Relaxed structures: FeCuC5N6O

In FeCuC5N6O, every Fe atom was replaced by Ru or Os. Each began in the structure of FeCuC5N6O, and the atoms and the lattice relaxed within its symmetry.

RuCuC5N6O (I4mm), spin-polarized, relaxed in PBEsol (VASP):
{"group": "I4mm", "cell": {"a": 7.227, "c": 11.165}, "sites": [["C", "2a", 0, 0, 0.2951], ["C", "8c", 0.1982, 0.1982, 0.4685], ["Cu", "2a", 0, 0, 0.9995], ["N", "2a", 0, 0, 0.1906], ["N", "2a", 0, 0, 0.6363], ["N", "8c", 0.1879, 0.1879, 0.9735], ["O", "2a", 0, 0, 0.7394], ["Ru", "2a", 0, 0, 0.4777]]}

RuCuC5N6O (I4mm), spin-polarized, relaxed in HSE06 (VASP):
{"group": "I4mm", "cell": {"a": 7.289, "c": 11.28}, "sites": [["C", "2a", 0, 0, 0.296], ["C", "8c", 0.1979, 0.1979, 0.4696], ["Cu", "2a", 0, 0, 0.9975], ["N", "2a", 0, 0, 0.1935], ["N", "2a", 0, 0, 0.6339], ["N", "8c", 0.1903, 0.1903, 0.9737], ["O", "2a", 0, 0, 0.7346], ["Ru", "2a", 0, 0, 0.4782]]}

OsCuC5N6O (I4mm), spin-polarized, relaxed in PBEsol (VASP):
{"group": "I4mm", "cell": {"a": 7.246, "c": 11.206}, "sites": [["C", "2a", 0, 0, 0.294], ["C", "8c", 0.1989, 0.1989, 0.4689], ["Cu", "2a", 0, 0, 0.9986], ["N", "2a", 0, 0, 0.1898], ["N", "2a", 0, 0, 0.6374], ["N", "8c", 0.1874, 0.1874, 0.9734], ["O", "2a", 0, 0, 0.7405], ["Os", "2a", 0, 0, 0.4774]]}
